Relaxed structures: SrO

Hydrostatic pressure was applied to SrO. The atoms and the lattice relaxed at each pressure.

SrO (Pm-3m), unstable to distortion according to a learned potential, relaxed in HSE06 (VASP):
{"group": "Pm-3m", "cell": {"a": 3.108}, "sites": [["O", "1b", 0.5, 0.5, 0.5], ["Sr", "1a", 0, 0, 0]]}

SrO (Pm-3m), unstable to distortion according to a learned potential, relaxed in PBEsol (Quantum ESPRESSO):
{"group": "Pm-3m", "cell": {"a": 3.08}, "sites": [["O", "1b", 0.5, 0.5, 0.5], ["Sr", "1a", 0, 0, 0]]}

SrO (Pm-3m), unstable to distortion according to a learned potential, relaxed in LDA (ABINIT):
{"group": "Pm-3m", "cell": {"a": 3.037}, "sites": [["O", "1b", 0.5, 0.5, 0.5], ["Sr", "1a", 0, 0, 0]]}

SrO (Pm-3m), unstable to distortion according to a learned potential, relaxed in r2SCANh (VASP):
{"group": "Pm-3m", "cell": {"a": 3.104}, "sites": [["O", "1b", 0.5, 0.5, 0.5], ["Sr", "1a", 0, 0, 0]]}

SrO (Pm-3m), at 5 GPa, relaxed in HSE06 (VASP):
{"group": "Pm-3m", "cell": {"a": 3.061}, "sites": [["O", "1b", 0.5, 0.5, 0.5], ["Sr", "1a", 0, 0, 0]]}

SrO (Pm-3m), at 5 GPa, relaxed in PBEsol (Quantum ESPRESSO):
{"group": "Pm-3m", "cell": {"a": 3.034}, "sites": [["O", "1b", 0.5, 0.5, 0.5], ["Sr", "1a", 0, 0, 0]]}

SrO (Pm-3m), at 5 GPa, relaxed in r2SCAN (VASP):
{"group": "Pm-3m", "cell": {"a": 3.065}, "sites": [["O", "1b", 0.5, 0.5, 0.5], ["Sr", "1a", 0, 0, 0]]}

SrO (Pm-3m), at 5 GPa, relaxed in LDA (ABINIT):
{"group": "Pm-3m", "cell": {"a": 2.997}, "sites": [["O", "1b", 0.5, 0.5, 0.5], ["Sr", "1a", 0, 0, 0]]}

SrO (Pm-3m), at 5 GPa, relaxed in r2SCANh (VASP):
{"group": "Pm-3m", "cell": {"a": 3.059}, "sites": [["O", "1b", 0.5, 0.5, 0.5], ["Sr", "1a", 0, 0, 0]]}

SrO (Pm-3m), at 10 GPa, relaxed in HSE06 (VASP):
{"group": "Pm-3m", "cell": {"a": 3.023}, "sites": [["O", "1b", 0.5, 0.5, 0.5], ["Sr", "1a", 0, 0, 0]]}

SrO (Pm-3m), at 10 GPa, relaxed in PBEsol (Quantum ESPRESSO):
{"group": "Pm-3m", "cell": {"a": 2.996}, "sites": [["O", "1b", 0.5, 0.5, 0.5], ["Sr", "1a", 0, 0, 0]]}

SrO (Pm-3m), at 10 GPa, relaxed in r2SCAN (VASP):
{"group": "Pm-3m", "cell": {"a": 3.027}, "sites": [["O", "1b", 0.5, 0.5, 0.5], ["Sr", "1a", 0, 0, 0]]}

SrO (Pm-3m), at 10 GPa, relaxed in LDA (ABINIT):
{"group": "Pm-3m", "cell": {"a": 2.963}, "sites": [["O", "1b", 0.5, 0.5, 0.5], ["Sr", "1a", 0, 0, 0]]}

SrO (Pm-3m), at 10 GPa, relaxed in r2SCANh (VASP):
{"group": "Pm-3m", "cell": {"a": 3.021}, "sites": [["O", "1b", 0.5, 0.5, 0.5], ["Sr", "1a", 0, 0, 0]]}

SrO (Pm-3m), at 15 GPa, relaxed in HSE06 (VASP):
{"group": "Pm-3m", "cell": {"a": 2.991}, "sites": [["O", "1b", 0.5, 0.5, 0.5], ["Sr", "1a", 0, 0, 0]]}

SrO (Pm-3m), at 15 GPa, relaxed in PBEsol (Quantum ESPRESSO):
{"group": "Pm-3m", "cell": {"a": 2.964}, "sites": [["O", "1b", 0.5, 0.5, 0.5], ["Sr", "1a", 0, 0, 0]]}

SrO (Pm-3m), at 15 GPa, relaxed in r2SCAN (VASP):
{"group": "Pm-3m", "cell": {"a": 2.994}, "sites": [["O", "1b", 0.5, 0.5, 0.5], ["Sr", "1a", 0, 0, 0]]}

SrO (Pm-3m), at 15 GPa, relaxed in LDA (ABINIT):
{"group": "Pm-3m", "cell": {"a": 2.933}, "sites": [["O", "1b", 0.5, 0.5, 0.5], ["Sr", "1a", 0, 0, 0]]}

SrO (Pm-3m), at 15 GPa, relaxed in r2SCANh (VASP):
{"group": "Pm-3m", "cell": {"a": 2.99}, "sites": [["O", "1b", 0.5, 0.5, 0.5], ["Sr", "1a", 0, 0, 0]]}

SrO (Pm-3m), at 20 GPa, relaxed in HSE06 (VASP):
{"group": "Pm-3m", "cell": {"a": 2.962}, "sites": [["O", "1b", 0.5, 0.5, 0.5], ["Sr", "1a", 0, 0, 0]]}

SrO (Pm-3m), at 20 GPa, relaxed in PBEsol (Quantum ESPRESSO):
{"group": "Pm-3m", "cell": {"a": 2.936}, "sites": [["O", "1b", 0.5, 0.5, 0.5], ["Sr", "1a", 0, 0, 0]]}

SrO (Pm-3m), at 20 GPa, relaxed in r2SCAN (VASP):
{"group": "Pm-3m", "cell": {"a": 2.966}, "sites": [["O", "1b", 0.5, 0.5, 0.5], ["Sr", "1a", 0, 0, 0]]}

SrO (Pm-3m), at 20 GPa, relaxed in LDA (ABINIT):
{"group": "Pm-3m", "cell": {"a": 2.907}, "sites": [["O", "1b", 0.5, 0.5, 0.5], ["Sr", "1a", 0, 0, 0]]}

SrO (Pm-3m), at 20 GPa, relaxed in r2SCANh (VASP):
{"group": "Pm-3m", "cell": {"a": 2.962}, "sites": [["O", "1b", 0.5, 0.5, 0.5], ["Sr", "1a", 0, 0, 0]]}
